Relaxed structures from a DFT study of interstitial Ta in InSe (R3m)

They can include metastable forms and reference structures, such as a clean host or a free molecule. Learned potentials proposed many of the starting structures, and made any amorphous part.

A periodic cell (In64Se64Ta, charge +3, atomic moments summing to 1.4 μB), relaxed in r2SCAN+rVV10:
129
Lattice="-16.0767 0 0 -8.0384 -13.9229 0 -8.0384 -4.641 16.8348" pbc="T T T"
In -6.03 -3.485 0.426
In -24.11 -13.922 2.749
In -20.104 -13.921 2.748
In -22.106 -10.452 2.748
In -18.094 -10.448 2.728
In -14.068 -10.441 2.744
In -10.04 -10.447 2.727
In -16.075 -6.966 2.746
In -12.061 -6.966 2.746
In -14.066 -3.474 2.728
In -16.082 -13.926 2.758
In -12.052 -13.922 2.758
In -20.1 -6.968 2.761
In -8.036 -6.967 2.758
In -18.081 -3.479 2.762
In -10.051 -3.478 2.759
In -6.029 -3.483 3.198
Se -20.095 -11.604 4.012
Se -16.084 -11.605 4.002
Se -12.051 -11.601 4.002
Se -8.041 -11.605 4.012
Se -18.09 -8.132 4.003
Se -14.068 -8.125 4.02
Se -10.046 -8.131 4.002
Se -6.031 -8.124 4.019
Se -16.07 -4.639 4.004
Se -12.062 -4.638 4.003
Se -14.068 -1.164 4.014
Se -10.048 -1.163 4.018
Se -2.013 -1.163 4.019
Se -14.067 -14.98 4.119
Se -20.005 -4.695 4.121
Se -8.132 -4.697 4.121
Se -24.116 -13.933 7.125
Se -20.094 -13.934 7.124
Se -22.106 -10.451 7.123
Se -18.125 -10.476 7.083
Se -14.066 -10.474 7.063
Se -10.011 -10.473 7.085
Se -16.094 -6.96 7.063
Se -12.039 -6.96 7.061
Se -14.066 -3.445 7.086
Se -16.076 -13.932 7.171
Se -12.06 -13.932 7.171
Se -20.095 -6.971 7.169
Se -8.041 -6.97 7.172
Se -18.087 -3.49 7.171
Se -10.047 -3.491 7.174
Se -6.029 -3.491 7.164
In -16.097 -9.304 8.258
In -12.039 -9.301 8.261
In -14.066 -5.787 8.261
In -24.103 -16.239 8.406
In -20.107 -16.238 8.408
In -26.108 -12.769 8.405
In -22.104 -12.773 8.393
In -18.104 -12.771 8.406
In -14.068 -12.745 8.396
In -24.109 -9.308 8.405
In -20.102 -9.31 8.404
In -22.105 -5.811 8.434
In -18.063 -5.824 8.392
In -10.073 -5.825 8.397
In -20.098 -2.33 8.436
In -8.036 -2.33 8.437
In -16.155 -9.336 11.042
In -11.976 -9.335 11.044
In -14.064 -5.716 11.044
In -28.142 -16.257 11.225
In -16.066 -16.256 11.224
In -24.103 -16.234 11.194
In -20.105 -16.234 11.196
In -14.066 -12.873 11.205
In -26.105 -12.768 11.193
In -22.104 -12.77 11.183
In -18.102 -12.769 11.194
In -24.106 -9.306 11.193
In -20.101 -9.305 11.192
In -22.103 -5.799 11.222
In -18.176 -5.756 11.201
In -9.957 -5.757 11.205
Se -14.066 -10.316 12.419
Se -15.961 -7.036 12.416
Se -12.171 -7.036 12.42
Se -24.11 -13.927 12.476
Se -20.1 -13.926 12.476
Se -16.091 -13.921 12.495
Se -12.04 -13.919 12.493
Se -22.103 -10.455 12.474
Se -18.064 -10.438 12.469
Se -10.067 -10.438 12.469
Se -20.092 -6.989 12.492
Se -8.038 -6.989 12.493
Se -18.067 -3.481 12.492
Se -14.067 -3.512 12.469
Se -10.065 -3.481 12.494
Se -6.028 -3.49 12.508
Ta -14.069 -8.129 14.022
Se -24.104 -16.263 15.51
Se -20.113 -16.265 15.51
Se -28.137 -16.248 15.508
Se -16.08 -16.248 15.508
Se -22.108 -12.766 15.518
Se -14.072 -12.795 15.477
Se -26.134 -12.747 15.511
Se -18.084 -12.748 15.51
Se -24.141 -9.29 15.512
Se -20.079 -9.292 15.51
Se -22.109 -5.807 15.509
Se -18.115 -5.793 15.476
Se -10.027 -5.793 15.477
Se -15.936 -9.204 15.611
Se -12.204 -9.21 15.614
Se -14.075 -5.971 15.613
In -30.147 -15.115 16.793
In -26.128 -15.088 16.775
In -22.108 -15.081 16.797
In -18.089 -15.088 16.774
In -16.048 -11.68 16.792
In -12.094 -11.685 16.795
In -24.113 -11.609 16.799
In -20.103 -11.609 16.8
In -22.108 -8.126 16.775
In -18.137 -8.061 16.792
In -10.005 -8.06 16.795
In -24.095 -4.632 16.794
In -20.123 -4.631 16.793
In -16.164 -4.636 16.792
In -11.981 -4.638 16.792

A periodic cell (In64Se64Ta, charge +1, atomic moments summing to 1.4 μB), relaxed in r2SCAN+rVV10:
129
Lattice="-16.0767 0 0 -8.0384 -13.9229 0 -8.0384 -4.641 16.8348" pbc="T T T"
In -6.039 -3.461 0.244
In -16.046 -13.94 2.736
In -8.033 -6.941 2.744
In -10.012 -3.49 2.731
In -24.107 -13.919 2.773
In -20.091 -13.919 2.761
In -12.069 -13.93 2.759
In -22.103 -10.445 2.764
In -18.09 -10.447 2.765
In -14.065 -10.433 2.764
In -10.038 -10.441 2.764
In -16.068 -6.963 2.772
In -12.058 -6.961 2.76
In -20.091 -6.945 2.771
In -18.09 -3.489 2.782
In -14.057 -3.471 2.767
In -6.001 -3.488 3.039
Se -20.097 -11.605 4.037
Se -16.073 -11.62 4.011
Se -12.053 -11.604 4.021
Se -8.033 -11.599 4.04
Se -18.086 -8.126 4.029
Se -14.06 -8.12 4.048
Se -10.036 -8.113 4.018
Se -6.031 -8.114 4.019
Se -16.065 -4.637 4.036
Se -12.032 -4.631 4.01
Se -14.057 -1.155 4.039
Se -10.028 -1.169 4.001
Se -2.014 -1.157 4.03
Se -14.062 -15.016 4.124
Se -20.021 -4.683 4.148
Se -8.087 -4.675 4.114
Se -24.11 -13.922 7.104
Se -20.087 -13.926 7.098
Se -18.1 -10.462 7.099
Se -14.058 -10.468 7.09
Se -10.024 -10.456 7.105
Se -22.103 -10.446 7.105
Se -16.085 -6.961 7.092
Se -12.03 -6.96 7.088
Se -14.059 -3.46 7.098
Se -16.046 -13.927 7.174
Se -12.068 -13.924 7.181
Se -20.077 -6.951 7.176
Se -8.043 -6.951 7.176
Se -18.085 -3.505 7.177
Se -10.029 -3.505 7.171
Se -6.021 -3.486 7.163
In -16.077 -9.297 8.314
In -12.044 -9.29 8.323
In -14.056 -5.796 8.309
In -24.104 -16.229 8.386
In -26.103 -12.767 8.397
In -22.096 -12.768 8.378
In -18.09 -12.776 8.387
In -14.06 -12.732 8.448
In -24.1 -9.295 8.395
In -20.101 -9.298 8.387
In -22.098 -5.803 8.437
In -18.047 -5.825 8.445
In -10.07 -5.823 8.445
In -20.091 -2.328 8.437
In -12.049 -2.31 8.383
In -8.027 -2.327 8.437
In -16.112 -9.315 11.094
In -12.009 -9.308 11.104
In -14.056 -5.748 11.089
In -28.133 -16.249 11.225
In -24.109 -16.221 11.165
In -20.085 -16.222 11.163
In -16.061 -16.25 11.224
In -26.101 -12.768 11.18
In -22.097 -12.763 11.17
In -18.097 -12.777 11.167
In -24.096 -9.294 11.178
In -20.109 -9.295 11.166
In -22.097 -5.798 11.223
In -14.06 -12.784 11.266
In -18.099 -5.793 11.263
In -10.028 -5.793 11.264
Se -18.088 -10.449 12.418
Se -10.043 -10.442 12.44
Se -14.059 -3.472 12.413
Se -24.1 -13.92 12.46
Se -20.096 -13.922 12.459
Se -16.094 -13.916 12.49
Se -12.027 -13.916 12.493
Se -22.1 -10.451 12.46
Se -14.061 -10.308 12.478
Se -20.092 -6.992 12.49
Se -15.945 -7.034 12.466
Se -12.174 -7.031 12.477
Se -8.03 -6.986 12.491
Se -18.057 -3.467 12.488
Se -10.062 -3.467 12.488
Se -6.021 -3.485 12.505
Ta -14.098 -8.093 14.385
Se -16.244 -9.389 15.259
Se -11.945 -9.343 15.349
Se -14.055 -5.587 15.255
Se -28.134 -16.245 15.541
Se -16.084 -16.245 15.544
Se -22.118 -12.754 15.536
Se -14.067 -12.776 15.53
Se -22.109 -5.801 15.546
Se -18.087 -5.796 15.522
Se -10.042 -5.795 15.54
Se -24.124 -16.226 15.557
Se -20.099 -16.237 15.561
Se -18.093 -12.764 15.555
Se -26.137 -12.75 15.564
Se -24.132 -9.274 15.568
Se -20.112 -9.281 15.553
In -16.071 -18.558 16.822
In -26.136 -15.075 16.821
In -22.11 -15.065 16.817
In -18.088 -15.081 16.82
In -14.071 -15.097 16.812
In -24.118 -11.6 16.824
In -20.109 -11.604 16.813
In -16.063 -11.578 16.772
In -12.089 -11.583 16.802
In -22.114 -8.116 16.823
In -18.055 -8.128 16.758
In -10.078 -8.104 16.813
In -16.051 -4.659 16.763
In -12.074 -4.66 16.787
In -20.097 -4.64 16.81

A periodic cell (In64Se64Ta, charge -1), relaxed in r2SCAN+rVV10:
129
Lattice="-16.0767 0 0 -8.0384 -13.9229 0 -8.0384 -4.641 16.8348" pbc="T T T"
In -2.221 -3.364 0.168
In -5.8 -3.342 0.177
In -4.037 -0.262 0.174
In -24.21 -13.962 2.692
In -16.039 -13.952 2.744
In -20.114 -13.91 2.743
In -22.107 -10.448 2.741
In -18.104 -10.441 2.746
In -20.111 -6.884 2.717
In -14.055 -10.438 2.77
In -10.083 -10.438 2.764
In -12.069 -6.96 2.779
In -16.073 -6.94 2.769
In -8.063 -6.945 2.768
In -14.089 -3.501 2.765
In -10.055 -3.498 2.771
In -12.108 -13.849 2.941
In -18.041 -3.527 2.938
In -6.113 -3.498 2.944
Se -20.106 -11.6 4.031
Se -16.091 -11.61 3.998
Se -8.05 -11.631 3.972
Se -18.117 -8.106 3.985
Se -14.081 -8.122 4.045
Se -10.056 -8.125 4.044
Se -6.022 -8.116 3.984
Se -12.072 -4.637 4.045
Se -14.114 -1.143 3.97
Se -10.059 -1.15 3.998
Se -2.01 -1.142 4.131
Se -14.127 -15.062 4.183
Se -12.068 -11.498 4.159
Se -15.998 -4.69 4.161
Se -8.141 -4.694 4.156
Se -4.042 -4.672 4.153
Se -24.121 -13.915 7.073
Se -20.125 -13.899 7.073
Se -16.126 -13.905 7.089
Se -12.087 -13.931 7.087
Se -22.106 -10.46 7.07
Se -18.133 -10.455 7.084
Se -14.092 -10.441 7.108
Se -10.082 -10.447 7.1
Se -20.115 -6.995 7.082
Se -16.099 -6.964 7.106
Se -12.08 -6.962 7.117
Se -8.061 -6.96 7.102
Se -18.122 -3.482 7.091
Se -14.095 -3.489 7.102
Se -10.069 -3.486 7.103
Se -6.043 -3.476 7.087
In -10.066 -12.783 8.341
In -16.129 -9.296 8.344
In -8.039 -9.303 8.319
In -6.029 -5.801 8.341
In -16.113 -2.309 8.342
In -12.084 -2.294 8.325
In -8.051 -2.306 8.343
In -22.129 -12.763 8.376
In -18.126 -12.76 8.384
In -14.099 -12.775 8.353
In -20.125 -9.294 8.385
In -12.084 -9.281 8.379
In -18.126 -5.805 8.352
In -14.091 -5.806 8.38
In -10.068 -5.802 8.38
In -4.043 -2.318 8.377
In -24.154 -16.224 11.119
In -20.12 -16.191 11.087
In -16.081 -16.215 11.12
In -26.134 -12.792 11.118
In -14.106 -12.787 11.13
In -24.085 -9.317 11.08
In -16.148 -9.308 11.107
In -22.089 -5.802 11.117
In -18.134 -5.803 11.13
In -28.16 -16.245 11.164
In -22.126 -12.766 11.168
In -18.121 -12.761 11.175
In -12.079 -9.361 11.17
In -20.12 -9.293 11.177
In -14.157 -5.762 11.171
In -9.99 -5.758 11.171
Se -24.142 -13.931 12.425
Se -20.123 -13.927 12.446
Se -16.102 -13.924 12.43
Se -12.079 -13.913 12.412
Se -22.129 -10.45 12.444
Se -14.143 -10.466 12.378
Se -10.009 -10.469 12.362
Se -20.115 -6.962 12.431
Se -16.144 -6.994 12.384
Se -12.074 -6.96 12.402
Se -8 -7.007 12.359
Se -18.1 -3.485 12.413
Se -6.063 -3.491 12.411
Se -14.082 -3.421 12.371
Se -10.077 -3.415 12.367
Se -18.112 -10.446 12.454
Se -12.048 -9.503 14.928
Se -9.851 -5.702 14.906
Se -14.248 -5.688 14.958
Ta -12.041 -6.966 15.177
Se -28.13 -16.245 15.514
Se -24.107 -16.252 15.572
Se -16.078 -16.24 15.557
Se -26.119 -12.761 15.568
Se -22.108 -12.77 15.569
Se -18.081 -12.766 15.569
Se -14.068 -12.759 15.565
Se -20.092 -9.276 15.571
Se -24.251 -9.206 15.648
Se -22.098 -5.808 15.562
Se -18.074 -5.805 15.573
Se -20.093 -16.412 15.656
Se -15.927 -9.198 15.663
In -12.054 -11.46 16.727
In -8.163 -4.716 16.701
In -30.132 -15.09 16.801
In -26.128 -15.091 16.805
In -22.064 -15.12 16.819
In -18.12 -15.118 16.813
In -24.12 -11.556 16.818
In -20.095 -11.603 16.825
In -16.064 -11.556 16.818
In -22.151 -8.14 16.815
In -18.035 -8.137 16.821
In -15.953 -4.711 16.757
In -20.089 -4.631 16.804

A periodic cell (In64Se64Ta, atomic moments summing to 0.6 μB), relaxed in r2SCAN+rVV10:
129
Lattice="-16.0767 0 0 -8.0384 -13.9229 0 -8.0384 -4.641 16.8348" pbc="T T T"
In -12.06 -6.959 0.001
In -16.106 -6.909 0.007
In -8.02 -6.918 0.009
In -14.116 -3.507 0.005
In -9.999 -3.509 0.011
In -5.807 -3.439 0.225
In -2.225 -3.413 0.224
In -20.091 -6.899 2.75
In -16.043 -13.953 2.792
In -24.143 -13.94 2.789
In -20.094 -13.922 2.765
In -12.055 -13.95 2.796
In -22.089 -10.454 2.769
In -18.094 -10.454 2.771
In -14.066 -10.438 2.765
In -10.045 -10.441 2.763
In -16.06 -6.951 2.795
In -12.056 -6.971 2.791
In -8.055 -6.954 2.797
In -14.075 -3.506 2.792
In -10.036 -3.511 2.796
In -6.101 -3.55 2.98
In -18 -3.528 2.978
Se -16.073 -11.613 4.027
Se -12.058 -11.607 4.027
Se -8.034 -11.604 4.03
Se -18.1 -8.121 4.01
Se -6.008 -8.119 4.007
Se -14.069 -1.162 4.028
Se -10.045 -1.166 4.031
Se -10.053 -15.051 4.121
Se -20.093 -11.615 4.055
Se -14.062 -8.14 4.061
Se -10.053 -8.145 4.061
Se -12.058 -4.65 4.06
Se -6.015 -1.142 4.115
Se -20.084 -4.682 4.173
Se -15.976 -4.704 4.192
Se -8.134 -4.707 4.197
Se -24.101 -13.924 7.099
Se -20.108 -13.9 7.102
Se -16.105 -13.924 7.088
Se -12.061 -13.945 7.092
Se -22.099 -10.455 7.108
Se -18.113 -10.451 7.116
Se -14.076 -10.45 7.12
Se -10.051 -10.45 7.125
Se -20.092 -6.987 7.143
Se -16.081 -6.968 7.122
Se -12.06 -6.964 7.123
Se -8.038 -6.96 7.123
Se -18.095 -3.498 7.125
Se -14.073 -3.487 7.132
Se -10.049 -3.485 7.12
Se -6.02 -3.492 7.116
In -14.078 -12.793 8.349
In -20.097 -16.218 8.355
In -22.114 -12.762 8.404
In -18.096 -12.767 8.394
In -10.051 -12.791 8.36
In -24.1 -9.287 8.368
In -20.111 -9.301 8.422
In -16.103 -9.293 8.37
In -12.066 -9.286 8.376
In -22.098 -5.808 8.394
In -18.088 -5.814 8.406
In -14.07 -5.813 8.387
In -10.05 -5.804 8.385
In -16.092 -2.314 8.376
In -8.029 -2.314 8.362
In -4.019 -2.325 8.396
In -20.1 -16.187 11.12
In -16.059 -16.222 11.142
In -26.117 -12.809 11.138
In -14.085 -12.814 11.127
In -24.084 -9.286 11.14
In -16.128 -9.296 11.141
In -28.128 -16.25 11.186
In -24.133 -16.224 11.155
In -22.117 -12.756 11.197
In -18.09 -12.758 11.187
In -12.066 -9.383 11.162
In -20.104 -9.296 11.213
In -22.087 -5.8 11.18
In -18.098 -5.809 11.193
In -14.129 -5.766 11.179
In -9.981 -5.761 11.177
Se -16.08 -13.93 12.448
Se -12.063 -13.919 12.435
Se -14.126 -10.489 12.373
Se -10.004 -10.482 12.379
Se -16.088 -6.987 12.449
Se -12.055 -6.985 12.419
Se -8.02 -6.977 12.444
Se -6.037 -3.479 12.444
Se -14.058 -3.433 12.396
Se -10.057 -3.428 12.391
Se -24.125 -13.931 12.46
Se -20.101 -13.912 12.46
Se -22.122 -10.439 12.48
Se -18.089 -10.447 12.48
Se -20.099 -6.966 12.474
Se -18.077 -3.484 12.455
Se -12.077 -9.624 14.92
Se -14.092 -5.569 15.129
Se -10.022 -5.577 15.131
Ta -12.062 -7.155 15.173
Se -28.133 -16.265 15.536
Se -24.111 -16.276 15.571
Se -16.083 -16.277 15.57
Se -20.096 -16.218 15.572
Se -26.114 -12.794 15.581
Se -14.087 -12.798 15.58
Se -22.131 -12.727 15.569
Se -18.07 -12.728 15.563
Se -20.095 -9.272 15.586
Se -22.124 -5.82 15.573
Se -18.064 -5.822 15.578
Se -24.27 -9.193 15.668
Se -15.928 -9.203 15.671
In -30.14 -15.121 16.825
In -26.128 -15.117 16.827
In -22.118 -15.06 16.818
In -18.074 -15.058 16.816
In -12.064 -11.554 16.759
In -20.094 -4.655 16.816
In -16.016 -4.694 16.823
In -8.095 -4.695 16.821
In -12.062 -4.644 16.818

A periodic cell (In64Se64Ta, charge +2, atomic moments summing to 2 μB), relaxed in r2SCAN+rVV10:
129
Lattice="-16.0767 0 0 -8.0384 -13.9229 0 -8.0384 -4.641 16.8348" pbc="T T T"
In -6.027 -3.488 0.319
In -24.111 -13.921 2.747
In -20.098 -13.922 2.744
In -22.105 -10.445 2.744
In -18.091 -10.444 2.729
In -14.066 -10.444 2.747
In -10.041 -10.442 2.728
In -16.078 -6.96 2.749
In -12.054 -6.961 2.75
In -14.064 -3.476 2.731
In -16.081 -13.925 2.759
In -12.052 -13.923 2.76
In -20.099 -6.967 2.764
In -8.033 -6.962 2.758
In -18.082 -3.475 2.765
In -10.045 -3.477 2.76
In -6.023 -3.48 3.074
Se -20.096 -11.604 4.007
Se -16.085 -11.602 4.007
Se -12.048 -11.601 4.008
Se -8.039 -11.602 4.009
Se -18.087 -8.132 4.013
Se -14.067 -8.123 4.017
Se -10.043 -8.13 4.009
Se -6.031 -8.127 4.027
Se -16.069 -4.636 4.013
Se -12.06 -4.636 4.009
Se -14.066 -1.162 4.01
Se -10.05 -1.16 4.025
Se -2.008 -1.158 4.029
Se -14.068 -15.003 4.101
Se -20.025 -4.685 4.104
Se -8.103 -4.681 4.102
Se -14.068 -10.493 7.04
Se -16.106 -6.96 7.033
Se -12.031 -6.962 7.039
Se -24.118 -13.939 7.108
Se -20.093 -13.94 7.109
Se -22.106 -10.456 7.107
Se -18.13 -10.489 7.05
Se -10.005 -10.484 7.055
Se -6.028 -3.499 7.147
Se -14.066 -3.443 7.053
Se -16.066 -13.938 7.164
Se -12.069 -13.936 7.163
Se -20.089 -6.974 7.161
Se -8.047 -6.971 7.162
Se -18.088 -3.505 7.159
Se -10.044 -3.507 7.164
In -16.101 -9.308 8.23
In -12.037 -9.309 8.237
In -14.069 -5.79 8.234
In -26.112 -12.771 8.387
In -22.104 -12.777 8.374
In -18.099 -12.774 8.389
In -14.067 -12.745 8.418
In -24.113 -9.313 8.386
In -20.095 -9.317 8.385
In -22.105 -5.817 8.421
In -18.057 -5.833 8.41
In -10.078 -5.834 8.415
In -20.096 -2.337 8.421
In -16.062 -2.325 8.385
In -12.069 -2.325 8.387
In -8.034 -2.338 8.423
In -16.14 -9.332 11.005
In -11.993 -9.331 11.013
In -14.065 -5.744 11.011
In -28.137 -16.261 11.21
In -16.067 -16.261 11.211
In -24.102 -16.244 11.174
In -20.104 -16.244 11.176
In -26.108 -12.774 11.176
In -22.101 -12.773 11.165
In -18.098 -12.772 11.178
In -14.063 -12.829 11.23
In -24.108 -9.31 11.175
In -20.097 -9.311 11.174
In -22.101 -5.808 11.209
In -18.132 -5.783 11.222
In -9.996 -5.786 11.227
Se -18.058 -10.441 12.438
Se -10.073 -10.442 12.437
Se -14.07 -10.303 12.378
Se -15.949 -7.052 12.377
Se -12.185 -7.05 12.382
Se -14.066 -3.525 12.437
Se -24.106 -13.933 12.454
Se -20.099 -13.933 12.458
Se -16.093 -13.928 12.482
Se -12.036 -13.929 12.484
Se -22.103 -10.461 12.457
Se -20.091 -6.997 12.478
Se -8.034 -6.997 12.48
Se -18.065 -3.484 12.482
Se -10.064 -3.483 12.482
Se -6.026 -3.496 12.494
Ta -14.067 -8.135 14.069
Se -24.105 -16.261 15.513
Se -20.109 -16.259 15.511
Se -16.08 -16.251 15.51
Se -28.136 -16.248 15.509
Se -26.133 -12.75 15.514
Se -22.108 -12.766 15.521
Se -18.085 -12.751 15.511
Se -14.068 -12.789 15.476
Se -24.134 -9.289 15.516
Se -20.081 -9.29 15.515
Se -22.109 -5.808 15.51
Se -18.108 -5.795 15.477
Se -10.033 -5.797 15.48
Se -15.995 -9.241 15.597
Se -12.141 -9.241 15.602
Se -14.067 -5.908 15.605
In -26.124 -15.084 16.776
In -22.106 -15.084 16.797
In -18.089 -15.085 16.775
In -14.07 -15.106 16.788
In -16.048 -11.671 16.794
In -12.091 -11.673 16.801
In -24.115 -11.606 16.799
In -20.099 -11.607 16.8
In -22.106 -8.128 16.778
In -18.125 -8.066 16.796
In -10.009 -8.066 16.802
In -20.115 -4.635 16.789
In -16.149 -4.64 16.796
In -11.989 -4.636 16.797
In -8.024 -4.637 16.792

A periodic cell (In24Se24Ta, charge +1, atomic moments summing to 1.3 μB), relaxed in r2SCAN+rVV10:
49
Lattice="-8.0384 2.3205 -8.4174 -2.0096 -8.1217 -8.4174 -10.048 1.1602 8.4174" pbc="T T T"
In -10.055 -5.778 -14.101
Se -10.122 -3.491 -12.767
Se -6.003 -5.814 -9.795
Se -10.075 -5.806 -9.727
Se -12.045 -2.3 -9.715
Se -8.106 -2.326 -9.703
In -8.018 -4.674 -8.501
In -12.059 -4.612 -8.454
In -16.129 -4.64 -8.449
In -6.127 -1.132 -8.448
In -10.068 -1.18 -8.293
In -12.155 -4.662 -5.664
In -7.884 -4.72 -5.71
In -4.031 -4.683 -5.741
In -16.093 -4.647 -5.654
In -14.081 -1.121 -5.698
In -6.089 -1.108 -5.653
In -12 2.241 -5.695
In -10.064 -1.445 -5.46
In -18.126 -1.122 -5.426
Se -4.047 -2.36 -4.485
Se -9.996 1.064 -4.461
Se -14.124 -5.929 -4.428
Se -5.94 -5.919 -4.401
Se -16.064 -2.32 -4.389
Se -14.077 1.192 -4.415
Se -6.051 1.192 -4.371
Se -9.988 -5.653 -4.333
Se -7.669 -2.629 -4.091
Se -12.641 -2.649 -4.013
Ta -10.169 -3.145 -3.236
Se -10.097 -1.205 -1.426
Se -16.081 2.327 -1.357
Se -11.907 -4.537 -1.323
Se -1.978 -1.197 -1.263
Se -14.166 -1.106 -1.33
Se -5.974 -1.14 -1.348
Se -12.073 2.36 -1.302
Se -8.19 -4.546 -1.23
In -12.023 -6.955 -0.066
In -6.02 -3.451 -0.087
In -14.07 -3.45 -0.127
In -12.151 0.015 -0.087
In -8.008 -0.03 -0.107
In -3.979 0.015 -0.048
In -10.076 -3.352 0.233
In -12.066 -0.079 2.702
In -8.064 -0.013 2.714
Se -10.048 -1.068 4.104

A periodic cell (In24Se24Ta, charge +1, atomic moments summing to 1.4 μB), relaxed in r2SCAN+rVV10:
49
Lattice="-8.0384 2.3205 -8.4174 -2.0096 -8.1217 -8.4174 -10.048 1.1602 8.4174" pbc="T T T"
In -10.082 -5.836 -14.132
Se -10.139 -3.455 -12.956
Se -8.04 -6.334 -12.428
Se -6.136 -5.983 -9.767
Se -10.217 -5.758 -9.762
Se -12.124 -2.415 -9.772
Se -8.039 -2.307 -9.702
In -8.169 -4.665 -8.525
In -16.249 -4.647 -8.549
In -10.142 -1.195 -8.542
In -12.239 -4.695 -8.43
In -6.074 -1.148 -8.277
In -16.22 -4.494 -5.763
In -14.062 -1.056 -5.752
In -8.084 -4.62 -5.72
In -4.154 -4.592 -5.727
In -10.057 -1.131 -5.736
In -12.082 -4.593 -5.639
In -5.811 -0.978 -5.415
In -12.047 2.373 -5.404
Se -14.285 -5.876 -4.511
Se -8.03 -2.288 -4.509
Se -16.029 -2.2 -4.466
Se -10.092 -5.805 -4.424
Se -12.096 -2.264 -4.433
Se -14.118 1.179 -4.363
Se -6.097 -5.697 -4.323
Se -10.013 1.124 -4.349
Se -3.579 -2.508 -4.083
Ta -4.316 -0.099 -3.171
Se -12.103 -4.62 -1.37
Se -8.107 -4.629 -1.386
Se -14.222 -1.173 -1.353
Se -10.091 -1.182 -1.41
Se -5.994 -1.1 -1.351
Se -16.209 2.245 -1.361
Se -2.24 -1.088 -1.336
Se -12.198 2.28 -1.326
In -12.147 -0.088 -0.151
In -14.138 -3.499 -0.127
In -10.084 -3.464 -0.069
In -6.067 -3.53 -0.127
In -8.14 0.041 -0.127
In -4.111 -0.016 0.254
In -12.011 -0.109 2.635
In -10.072 -3.454 2.719
In -8.007 0.02 2.669
Se -9.972 -1.128 3.963
In -10.122 1.179 8.296

A periodic cell (In24Se24Ta, atomic moments summing to 0.7 μB), relaxed in r2SCAN+rVV10:
49
Lattice="-8.0384 2.3205 -8.4174 -2.0096 -8.1217 -8.4174 -10.048 1.1602 8.4174" pbc="T T T"
In -9.986 -5.766 -14.199
Se -9.994 -3.509 -12.828
Se -5.929 -5.767 -9.858
Se -10.062 -5.827 -9.804
Se -12.145 -2.433 -9.692
Se -8.147 -2.308 -9.713
In -8.058 -4.665 -8.548
In -6.126 -1.158 -8.475
In -12.105 -4.79 -8.408
In -16.071 -4.699 -8.436
In -14.113 -1.215 -8.425
In -4.06 -4.679 -8.294
In -10.184 -1.321 -8.339
In -8.061 -4.649 -5.736
In -6.026 -1.125 -5.682
In -15.772 -4.558 -5.615
In -12.364 -4.569 -5.591
In -10.133 -1.25 -5.556
In -14.09 -1.04 -5.615
In -4.019 -4.654 -5.526
Se -10.135 -5.683 -4.481
Se -10.003 1.204 -4.523
Se -5.944 1.238 -4.526
Se -14.08 1.347 -4.451
Se -6.075 -5.809 -4.4
Se -8.014 -2.347 -4.415
Se -4.021 -2.303 -4.413
Se -16.064 -1.954 -4.065
Se -12.177 -1.793 -3.914
Ta -14.064 -3.671 -3.569
Se -12.232 -4.583 -1.463
Se -8.032 -4.703 -1.356
Se -16.074 2.302 -1.374
Se -12.094 2.269 -1.409
Se -14.162 -1.275 -1.309
Se -6.037 -1.215 -1.327
Se -9.993 -1.148 -1.348
Se -2.031 -1.357 -1.248
In -10.067 -3.515 -0.191
In -12.076 -0.034 -0.162
In -4.008 -0.031 -0.137
In -8.002 0.02 -0.044
In -10.029 -3.56 2.628
In -12.088 0.026 2.645
In -8.087 0.111 2.721
In -4.006 0.053 2.664
Se -10.074 -1.216 3.857
Se -12.05 1.836 4.58
In -10.08 1.135 8.247

A periodic cell (In24Se24Ta, charge +3, net moment 2 μB), relaxed in HSE06:
49
Lattice="-8.0384 2.3205 -8.4174 -2.0096 -8.1217 -8.4174 -10.048 1.1602 8.4174" pbc="T T T"
In -10.017 -5.789 -14.08
Se -10.049 -3.464 -12.835
Se -6.049 -5.873 -9.788
Se -10.085 -5.815 -9.765
Se -8.091 -2.323 -9.782
Se -12.2 -2.221 -9.592
In -8.045 -4.662 -8.566
In -16.038 -4.701 -8.454
In -12.104 -4.71 -8.465
In -9.986 -1.12 -8.448
In -14.08 -1.14 -7.978
In -8.075 -4.702 -5.795
In -3.95 -4.686 -5.806
In -6.024 -1.074 -5.819
In -16.067 -4.638 -5.655
In -12.053 -4.633 -5.666
In -10.096 -1.135 -5.622
In -12.053 2.233 -5.638
In -14.076 -1.15 -5.208
Se -14.056 -5.8 -4.391
Se -10.028 -5.797 -4.436
Se -6.002 -5.672 -4.409
Se -7.896 -2.404 -4.444
Se -4.141 -2.391 -4.443
Se -6.013 1.139 -4.411
Se -10.019 1.172 -4.369
Se -16.166 -2.374 -4.297
Se -11.969 -2.377 -4.28
Se -14.069 1.282 -4.27
Ta -6.001 -3.465 -2.793
Se -14.085 -1.181 -1.371
Se -12.005 -4.658 -1.347
Se -1.964 -1.157 -1.296
Se -10.103 -1.148 -1.33
Se -12.067 2.275 -1.333
Se -16.053 2.376 -1.35
Se -7.869 -4.552 -1.215
Se -6.034 -1.307 -1.221
In -14.07 -3.522 -0.172
In -16.099 0.016 -0.18
In -10.078 -3.427 -0.051
In -8.136 0.006 -0.055
In -12.006 -6.939 -0.027
In -12.132 -0.036 -0.049
In -3.94 -0.002 -0.045
In -10.038 -3.48 2.747
In -8.034 -0.001 2.748
In -11.992 0.036 2.763
Se -10.035 -1.165 4.019
